Relaxed structures: LaPd4In2

The outermost plane of In on both faces of a (101) film of LaPd4In2 was replaced by Ga, Cd or Sn. The film has 14 atoms in its cell. They relaxed, at the in-plane lattice that an earlier step gave it.

A (101) film of LaPd4In2, about 9 Å thick (on the ordered crystal's own axes), relaxed in PBEsol:
14
Lattice="5.5823 0.0019 0 -1.4483 5.3911 0 0 0 19.9671" pbc="T T F"
In 4.17 1.084 6.576
Pd 1.481 0.55 6.66
Pd 3.987 3.82 6.66
La 1.509 3.124 7.841
In -1.384 5.342 8.916
Pd 2.9 0.332 9.12
Pd 4.567 2.506 9.12
Pd 1.235 1.608 10.847
Pd 2.902 3.783 10.847
In 0.155 4.162 11.051
La 4.292 0.991 12.126
Pd 1.814 0.295 13.307
Pd 4.321 3.564 13.307
In 1.632 3.03 13.391

A (101) film of LaPd4In2, about 9 Å thick (on the ordered crystal's own axes), relaxed in r2SCAN:
14
Lattice="5.5823 0.0019 0 -1.4483 5.3911 0 0 0 19.9671" pbc="T T F"
In 4.175 1.081 6.517
Pd 1.486 0.55 6.586
Pd 3.989 3.815 6.586
La 1.508 3.125 7.799
In -1.374 5.334 8.881
Pd 2.896 0.329 9.103
Pd 4.569 2.511 9.103
Pd 1.233 1.603 10.864
Pd 2.906 3.786 10.864
In 0.145 4.17 11.086
La 4.294 0.989 12.169
Pd 1.813 0.3 13.381
In 1.627 3.034 13.45
Pd 4.316 3.565 13.381

A (101) film of LaPd4In2, about 9 Å thick (on the ordered crystal's own axes), with Ga for the outermost In, relaxed in PBEsol:
14
Lattice="5.5823 0.0019 0 -1.4483 5.3911 0 0 0 19.814" pbc="T T F"
Pd 1.58 0.506 6.604
Pd 4.056 3.736 6.604
Ga 4.044 1.181 6.813
La 1.496 3.134 7.748
In -1.363 5.325 8.795
Pd 2.918 0.322 9.076
Pd 4.582 2.491 9.076
Pd 1.22 1.623 10.738
Pd 2.883 3.793 10.738
In 0.134 4.179 11.019
La 4.306 0.98 12.066
Ga 1.757 2.934 13.001
Pd 1.746 0.379 13.21
Pd 4.221 3.609 13.21

A (101) film of LaPd4In2, about 9 Å thick (on the ordered crystal's own axes), with Ga for the outermost In, relaxed in r2SCAN:
14
Lattice="5.5823 0.0019 0 -1.4483 5.3911 0 0 0 19.814" pbc="T T F"
Pd 1.588 0.507 6.535
Pd 4.057 3.728 6.535
Ga 4.056 1.172 6.774
La 1.494 3.135 7.706
In -1.352 5.317 8.763
Pd 2.913 0.32 9.056
Pd 4.582 2.497 9.056
Pd 1.22 1.618 10.758
Pd 2.889 3.795 10.758
In 0.123 4.186 11.051
La 4.307 0.979 12.109
Ga 1.745 2.943 13.041
Pd 1.745 0.387 13.279
Pd 4.213 3.608 13.279

A (101) film of LaPd4In2, about 9 Å thick (on the ordered crystal's own axes), with Cd for the outermost In, relaxed in PBEsol:
14
Lattice="5.5823 0.0019 0 -1.4483 5.3911 0 0 0 19.814" pbc="T T F"
Cd 4.249 1.024 6.491
Pd 1.538 0.518 6.616
Pd 4.033 3.774 6.616
La 1.507 3.126 7.716
In -1.383 5.341 8.833
Pd 2.915 0.312 9.059
Pd 4.59 2.497 9.059
Pd 1.212 1.618 10.755
Pd 2.887 3.802 10.755
In 0.155 4.163 10.981
La 4.294 0.989 12.098
Pd 1.768 0.341 13.198
Pd 4.264 3.597 13.198
Cd 1.553 3.091 13.323

A (101) film of LaPd4In2, about 9 Å thick (on the ordered crystal's own axes), with Cd for the outermost In, relaxed in r2SCAN:
14
Lattice="5.5823 0.0019 0 -1.4483 5.3911 0 0 0 19.814" pbc="T T F"
Cd 4.251 1.023 6.411
Pd 1.539 0.521 6.542
Pd 4.031 3.771 6.542
La 1.504 3.128 7.678
In -1.374 5.335 8.799
Pd 2.911 0.309 9.041
Pd 4.591 2.502 9.041
Pd 1.21 1.613 10.773
Pd 2.891 3.805 10.773
In 0.146 4.169 11.015
La 4.298 0.987 12.136
Pd 1.771 0.344 13.272
Pd 4.262 3.594 13.272
Cd 1.551 3.092 13.403

A (101) film of LaPd4In2, about 9 Å thick (on the ordered crystal's own axes), with Sn for the outermost In, relaxed in PBEsol:
14
Lattice="5.5823 0.0019 0 -1.4483 5.3911 0 0 0 19.814" pbc="T T F"
Sn 4.151 1.099 6.52
Pd 1.47 0.571 6.576
Pd 3.965 3.825 6.576
La 1.498 3.133 7.764
In -1.39 5.346 8.853
Pd 2.891 0.33 9.022
Pd 4.567 2.516 9.022
Pd 1.235 1.599 10.792
Pd 2.911 3.785 10.792
In 0.161 4.158 10.961
La 4.304 0.982 12.05
Pd 1.837 0.289 13.238
Pd 4.332 3.544 13.238
Sn 1.65 3.016 13.294

A (101) film of LaPd4In2, about 9 Å thick (on the ordered crystal's own axes), with Sn for the outermost In, relaxed in r2SCAN:
14
Lattice="5.5823 0.0019 0 -1.4483 5.3911 0 0 0 19.814" pbc="T T F"
Pd 1.486 0.563 6.505
Sn 4.173 1.082 6.468
Pd 3.976 3.812 6.505
La 1.495 3.135 7.708
In -1.384 5.342 8.826
Pd 2.884 0.327 9.006
Pd 4.568 2.523 9.006
Pd 1.234 1.592 10.808
Pd 2.917 3.788 10.808
In 0.155 4.162 10.988
La 4.307 0.98 12.106
Pd 1.825 0.303 13.309
Sn 1.629 3.033 13.346
Pd 4.316 3.552 13.309
